Relaxed structures: ZnSnO3

In ZnSnO3, every Sn atom was replaced by Si, Ti or Ge. Each began in the structure of ZnSnO3, and the atoms and the lattice relaxed within its symmetry.

ZnSnO3 (R3c), relaxed in r2SCAN (our DFT code):
{"group": "R3c", "cell": {"a": 5.27, "c": 14.02}, "sites": [["O", "18b", 0.0358, 0.3569, 0.2871], ["Sn", "6a", 0, 0, 0.2174], ["Zn", "6a", 0, 0, 0.4995]]}

ZnSnO3 (R3c), relaxed in r2SCANh (VASP):
{"group": "R3c", "cell": {"a": 5.264, "c": 14.0}, "sites": [["O", "18b", 0.0365, 0.3562, 0.2874], ["Sn", "6a", 0, 0, 0.2172], ["Zn", "6a", 0, 0, 0.4989]]}

ZnSiO3 (R3c), relaxed in r2SCAN (our DFT code):
{"group": "R3c", "cell": {"a": 4.845, "c": 12.357}, "sites": [["O", "18b", 0.0037, 0.4022, 0.0393], ["Si", "6a", 0, 0, 0.2846], ["Zn", "6a", 0, 0, 0.0195]]}

ZnSiO3 (R3c), relaxed in r2SCANh (VASP):
{"group": "R3c", "cell": {"a": 4.839, "c": 12.309}, "sites": [["O", "18b", 0.0031, 0.4031, 0.0385], ["Si", "6a", 0, 0, 0.2846], ["Zn", "6a", 0, 0, 0.0218]]}

ZnTiO3 (R3c), relaxed in r2SCANh (VASP):
{"group": "R3c", "cell": {"a": 5.08, "c": 13.707}, "sites": [["O", "18b", 0.0102, 0.3778, 0.0481], ["Ti", "6a", 0, 0, 0.2787], ["Zn", "6a", 0, 0, 0.4988]]}

ZnGeO3 (R3c), relaxed in r2SCANh (VASP):
{"group": "R3c", "cell": {"a": 5.007, "c": 13.025}, "sites": [["Ge", "6a", 0, 0, 0.2164], ["O", "18b", 0.0552, 0.3445, 0.2898], ["Zn", "6a", 0, 0, 0.4923]]}

ZnTiO3 (R3c), held on the lattice of ZnSnO3, relaxed in r2SCAN (our DFT code):
{"group": "R3c", "cell": {"a": 5.27, "c": 14.021}, "sites": [["O", "18b", 0.042, 0.3382, 0.2833], ["Ti", "6a", 0, 0, 0.2255], ["Zn", "6a", 0, 0, 0.0029]]}

ZnTiO3 (R3c), held on the lattice of ZnSnO3, relaxed in PBEsol (our DFT code):
{"group": "R3c", "cell": {"a": 5.278, "c": 14.01}, "sites": [["O", "18b", 0.0422, 0.3377, 0.2832], ["Ti", "6a", 0, 0, 0.2254], ["Zn", "6a", 0, 0, 0.0031]]}

ZnTiO3 (R3c), held on the lattice of ZnSnO3, relaxed in HSE06 (VASP):
{"group": "R3c", "cell": {"a": 5.274, "c": 14.043}, "sites": [["O", "18b", 0.0446, 0.3369, 0.2832], ["Ti", "6a", 0, 0, 0.2255], ["Zn", "6a", 0, 0, 0.0032]]}

ZnTiO3 (R3c), held on the lattice of ZnSnO3, relaxed in r2SCANh (VASP):
{"group": "R3c", "cell": {"a": 5.265, "c": 13.998}, "sites": [["O", "18b", 0.0051, 0.3769, 0.0496], ["Ti", "6a", 0, 0, 0.2752], ["Zn", "6a", 0, 0, 0.4978]]}
